Relaxed structures: BiSb3Se2Te4

In BiSb3Se2Te4, every Bi atom was replaced by Sc, Ga, As or In. Each began in the structure of BiSb3Se2Te4, and the atoms and the lattice relaxed within its symmetry.

InSb3Se2Te4 (Pm), held on the lattice of BiSb3Se2Te4, relaxed in PBE+D3(BJ) (VASP):
{"group": "Pm", "cell": {"a": 7.318, "b": 4.221, "c": 10.057, "beta": 104.03}, "sites": [["In", "1b", 0.9085, 0.5, 0.2159], ["Sb", "1a", 0.4004, 0, 0.2055], ["Sb", "1a", 0.5989, 0, 0.7974], ["Sb", "1b", 0.1015, 0.5, 0.804], ["Se", "1a", 0.7884, 0, 0.351], ["Se", "1b", 0.2832, 0.5, 0.3579], ["Te", "1a", 0.2063, 0, 0.6252], ["Te", "1a", 0.9979, 0, 0.0132], ["Te", "1b", 0.5061, 0.5, 0.0084], ["Te", "1b", 0.7088, 0.5, 0.6215]]}
